Relaxed structures: Sr2MnSi2O7

One point defect at a time was put into Sr2MnSi2O7: Mn vacancy; Sr-on-Mn antisite; Cu interstitial. The perfect cell has 48 atoms. Its lattice was held, and the atoms relaxed.

Sr2MnSi2O7 (P-421m), spin-polarized, relaxed in HSE06:
{"group": "P-42_1m", "cell": {"a": 8.141, "c": 5.175}, "sites": [["Mn", "2a", 0, 0, 0], ["O", "2c", 0, 0.5, 0.8332], ["O", "4e", 0.1401, 0.3599, 0.2473], ["O", "8f", 0.0787, 0.1958, 0.7929], ["Si", "4e", 0.1367, 0.3633, 0.9384], ["Sr", "4e", 0.1673, 0.6673, 0.4943]]}

Sr2MnSi2O7 (P-421m), spin-polarized, relaxed in PBEsol:
{"group": "P-42_1m", "cell": {"a": 8.093, "c": 5.133}, "sites": [["Mn", "2a", 0, 0, 0], ["O", "2c", 0, 0.5, 0.8317], ["O", "4e", 0.1393, 0.3607, 0.2548], ["O", "8f", 0.0791, 0.1934, 0.792], ["Si", "4e", 0.1376, 0.3624, 0.9416], ["Sr", "4e", 0.1665, 0.6665, 0.4938]]}

A neutral Mn vacancy in Sr2MnSi2O7 (P-421m), 48-atom cell, spin-polarized, relaxed in HSE06:
{"group": "I-4", "cell": {"a": 11.513, "c": 10.349}, "sites": [["Mn", "2b", 0, 0, 0.5], ["Mn", "4f", 0, 0.5, 0.0045], ["O", "8g", 0.0465, 0.1414, 0.3983], ["O", "8g", 0.0518, 0.3661, 0.9242], ["O", "8g", 0.059, 0.3665, 0.4131], ["O", "8g", 0.0715, 0.1437, 0.8946], ["O", "8g", 0.1047, 0.2449, 0.6306], ["O", "8g", 0.1183, 0.2477, 0.1342], ["O", "8g", 0.235, 0.755, 0.5753], ["Si", "8g", 0.1095, 0.2459, 0.4768], ["Si", "8g", 0.1182, 0.2489, 0.9792], ["Sr", "8g", 0.0793, 0.7685, 0.7644], ["Sr", "8g", 0.088, 0.7623, 0.2441]]}

A neutral Mn vacancy in Sr2MnSi2O7 (P-421m), 48-atom cell, spin-polarized, relaxed in PBEsol:
{"group": "I-4", "cell": {"a": 11.445, "c": 10.266}, "sites": [["Mn", "2b", 0, 0, 0.5], ["Mn", "4f", 0, 0.5, 0.0051], ["O", "8g", 0.0449, 0.139, 0.3991], ["O", "8g", 0.0468, 0.3635, 0.9237], ["O", "8g", 0.0565, 0.3651, 0.4102], ["O", "8g", 0.0722, 0.1393, 0.8941], ["O", "8g", 0.1064, 0.2466, 0.6338], ["O", "8g", 0.1182, 0.2471, 0.1373], ["O", "8g", 0.2329, 0.7544, 0.5768], ["Si", "8g", 0.1093, 0.2454, 0.4778], ["Si", "8g", 0.1169, 0.2468, 0.98], ["Sr", "8g", 0.0789, 0.7679, 0.7649], ["Sr", "8g", 0.089, 0.7595, 0.2452]]}

A neutral Mn vacancy in Sr2MnSi2O7 (P-421m), 48-atom cell, spin-polarized, relaxed in r2SCAN:
{"group": "I-4", "cell": {"a": 11.5, "c": 10.306}, "sites": [["Mn", "2b", 0, 0, 0.5], ["Mn", "4f", 0, 0.5, 0.0046], ["O", "8g", 0.0462, 0.1412, 0.4002], ["O", "8g", 0.0517, 0.3657, 0.9226], ["O", "8g", 0.0591, 0.3664, 0.4109], ["O", "8g", 0.0707, 0.1425, 0.8949], ["O", "8g", 0.1062, 0.2482, 0.6321], ["O", "8g", 0.1179, 0.2486, 0.1353], ["O", "8g", 0.2351, 0.7546, 0.5753], ["Si", "8g", 0.1099, 0.2467, 0.4774], ["Si", "8g", 0.1175, 0.2481, 0.9794], ["Sr", "8g", 0.0803, 0.7655, 0.7642], ["Sr", "8g", 0.0879, 0.7605, 0.2445]]}

A neutral Sr-on-Mn antisite in Sr2MnSi2O7 (P-421m), 48-atom cell, spin-polarized, relaxed in HSE06:
{"group": "I-4", "cell": {"a": 11.513, "c": 10.349}, "sites": [["Mn", "2b", 0, 0, 0.5], ["Mn", "4f", 0, 0.5, 0.0094], ["O", "8g", 0.0369, 0.1462, 0.4037], ["O", "8g", 0.0625, 0.37, 0.9005], ["O", "8g", 0.0645, 0.3673, 0.3859], ["O", "8g", 0.0745, 0.148, 0.8762], ["O", "8g", 0.1068, 0.267, 0.621], ["O", "8g", 0.11, 0.2382, 0.1168], ["O", "8g", 0.2335, 0.758, 0.5834], ["Si", "8g", 0.1068, 0.2535, 0.4675], ["Si", "8g", 0.1207, 0.2549, 0.9638], ["Sr", "2a", 0, 0, 0], ["Sr", "8g", 0.0774, 0.7398, 0.7554], ["Sr", "8g", 0.0897, 0.7459, 0.2541]]}

A neutral Sr-on-Mn antisite in Sr2MnSi2O7 (P-421m), 48-atom cell, spin-polarized, relaxed in PBEsol:
{"group": "I-4", "cell": {"a": 11.445, "c": 10.266}, "sites": [["Mn", "2b", 0, 0, 0.5], ["Mn", "4f", 0, 0.5, 0.012], ["O", "8g", 0.0293, 0.1478, 0.4069], ["O", "8g", 0.0615, 0.3716, 0.9015], ["O", "8g", 0.0648, 0.3687, 0.3843], ["O", "8g", 0.0762, 0.1476, 0.8758], ["O", "8g", 0.1078, 0.2694, 0.6252], ["O", "8g", 0.1117, 0.2369, 0.121], ["O", "8g", 0.2293, 0.7599, 0.5831], ["Si", "8g", 0.1046, 0.254, 0.4698], ["Si", "8g", 0.1216, 0.2556, 0.9659], ["Sr", "2a", 0, 0, 0], ["Sr", "8g", 0.0769, 0.7387, 0.757], ["Sr", "8g", 0.0931, 0.7444, 0.2552]]}

A neutral Sr-on-Mn antisite in Sr2MnSi2O7 (P-421m), 48-atom cell, spin-polarized, relaxed in r2SCAN:
{"group": "I-4", "cell": {"a": 11.5, "c": 10.306}, "sites": [["Mn", "2b", 0, 0, 0.5], ["Mn", "4f", 0, 0.5, 0.0109], ["O", "8g", 0.0376, 0.1453, 0.4033], ["O", "8g", 0.0618, 0.3705, 0.901], ["O", "8g", 0.0646, 0.3669, 0.386], ["O", "8g", 0.0744, 0.1482, 0.8757], ["O", "8g", 0.1077, 0.2657, 0.6226], ["O", "8g", 0.1095, 0.2374, 0.1184], ["O", "8g", 0.2331, 0.7575, 0.5824], ["Si", "8g", 0.1071, 0.253, 0.4682], ["Si", "8g", 0.12, 0.255, 0.9645], ["Sr", "2a", 0, 0, 0], ["Sr", "8g", 0.0781, 0.7407, 0.7553], ["Sr", "8g", 0.0914, 0.746, 0.2553]]}

A neutral Cu interstitial in Sr2MnSi2O7 (P-421m), 48-atom cell, spin-polarized, relaxed in HSE06:
49
Lattice="8.1411 0 5.1746 0 8.1411 5.1746 0 -8.1411 5.1746" pbc="T T T"
Sr 2.508 1.152 2.538
Sr 1.306 -2.781 2.692
O 1.161 2.911 3.895
O 1.552 -0.669 4.085
O 3.262 -2.593 4.274
O 4.01 -0.044 4.33
Si 2.885 -1.151 4.902
Si 5.101 1.061 4.929
Si 1.038 -5.332 5.416
Mn 4.089 -4.085 5.535
Si 1.061 2.947 5.491
Mn 4.069 4.105 5.466
O 2.548 -5.211 5.942
O 5.611 -2.926 5.851
O 0.193 -4.023 6.003
O 0.673 1.556 6.234
O 0.41 -6.569 6.278
O 7.763 -1.644 6.315
O 2.361 3.507 6.308
O 2.809 -1.031 6.497
O 5.107 1.103 6.525
O 3.001 7.021 6.529
Sr 5.514 -1.334 7.739
Sr 1.393 -2.627 7.825
Sr 2.694 1.308 7.757
Sr 6.83 2.704 7.837
Cu 4.152 -4.382 7.978
O 0.909 2.727 9
O 7.337 5.406 8.999
O 7.004 -2.979 9.092
O 6.593 0.58 9.206
O 1.674 -0.604 9.342
O 6.466 -7.566 9.366
O 4.666 -5.651 9.431
O 3.501 -2.482 9.415
O 4.115 0.043 9.527
O 4.933 2.551 9.483
Si 3.031 -1.081 10.104
Si 5.3 1.09 10.072
Mn 8.139 8.094 10.318
Mn 8.128 -0.031 10.363
Si 7.146 5.291 10.58
Si 7.104 -3 10.688
O 7.951 3.947 11.156
O 7.513 -1.617 11.426
O 5.794 -3.538 11.508
O 5.455 0.928 11.658
Sr 5.5 -1.364 12.961
Sr 6.882 2.496 12.982

A neutral Cu interstitial in Sr2MnSi2O7 (P-421m), 48-atom cell, spin-polarized, relaxed in PBEsol:
49
Lattice="8.0926 0 5.1332 0 8.0926 5.1332 0 -8.0926 5.1332" pbc="T T T"
Sr 2.532 1.158 2.524
Sr 1.279 -2.774 2.659
O 1.14 2.926 3.807
O 1.532 -0.669 4.043
O 3.181 -2.657 4.307
O 4.003 -0.097 4.299
Si 2.849 -1.173 4.895
Si 5.072 1.034 4.918
Si 1.059 -5.305 5.329
Si 1.05 2.941 5.413
Mn 4.051 4.099 5.379
Mn 4.061 -4.057 5.57
O 2.604 -5.243 5.797
O 5.512 -2.87 5.77
O 0.249 -3.978 5.947
O 0.43 -6.529 6.225
O 0.675 1.534 6.155
O 2.358 3.513 6.229
O 7.682 -1.624 6.267
O 2.785 -1.005 6.496
O 5.069 1.083 6.523
O 2.977 6.993 6.525
Sr 5.44 -1.332 7.703
Sr 2.656 1.301 7.665
Sr 1.413 -2.63 7.782
Sr 6.812 2.704 7.778
Cu 4.159 -4.397 7.899
O 0.903 2.729 8.866
O 7.273 5.336 8.879
O 6.976 -2.986 8.967
O 6.545 0.563 9.131
O 6.449 -7.522 9.3
O 3.537 -2.415 9.341
O 1.627 -0.612 9.273
O 4.604 -5.634 9.364
O 4.038 0.143 9.459
O 5.021 2.635 9.515
Si 5.282 1.114 10.039
Si 3.004 -1.035 10.051
Mn 8.076 -0.034 10.259
Mn 8.085 8.048 10.256
Si 7.07 5.262 10.47
Si 7.076 -2.988 10.573
O 7.875 3.92 11.073
O 7.456 -1.591 11.322
O 5.765 -3.556 11.397
O 5.41 0.875 11.627
Sr 5.468 -1.372 12.847
Sr 6.831 2.471 12.874

A neutral Cu interstitial in Sr2MnSi2O7 (P-421m), 48-atom cell, spin-polarized, relaxed in r2SCAN:
49
Lattice="8.1316 0 5.1532 0 8.1316 5.1532 0 -8.1316 5.1532" pbc="T T T"
Sr 2.559 1.164 2.527
Sr 1.29 -2.784 2.68
O 1.16 2.931 3.851
O 1.557 -0.662 4.068
O 3.219 -2.63 4.305
O 4.027 -0.083 4.327
Si 2.876 -1.163 4.901
Si 5.09 1.052 4.926
Si 1.05 -5.326 5.371
Si 1.051 2.954 5.449
Mn 4.063 4.105 5.448
Mn 4.086 -4.073 5.579
O 5.575 -2.894 5.769
O 2.577 -5.221 5.859
O 0.219 -4.011 5.962
O 0.433 -6.558 6.249
O 0.671 1.556 6.186
O 7.733 -1.642 6.276
O 2.347 3.525 6.267
O 2.808 -1.015 6.496
O 5.094 1.105 6.523
O 3.003 7.003 6.524
Sr 5.476 -1.336 7.711
Sr 2.682 1.314 7.719
Sr 1.418 -2.648 7.795
Sr 6.842 2.712 7.814
Cu 4.174 -4.38 7.948
O 0.903 2.729 8.934
O 7.332 5.378 8.927
O 6.997 -2.999 9.026
O 6.571 0.573 9.178
O 6.465 -7.539 9.341
O 1.661 -0.623 9.314
O 4.61 -5.663 9.399
O 3.539 -2.457 9.379
O 4.081 0.089 9.501
O 4.975 2.592 9.507
Si 3.03 -1.07 10.076
Si 5.292 1.101 10.058
Mn 8.119 -0.032 10.309
Mn 8.13 8.09 10.278
Si 7.125 5.287 10.509
Si 7.103 -3.006 10.624
O 7.917 3.939 11.096
O 5.798 -3.561 11.446
O 7.496 -1.615 11.359
O 5.425 0.899 11.644
Sr 5.492 -1.379 12.909
Sr 6.858 2.501 12.923
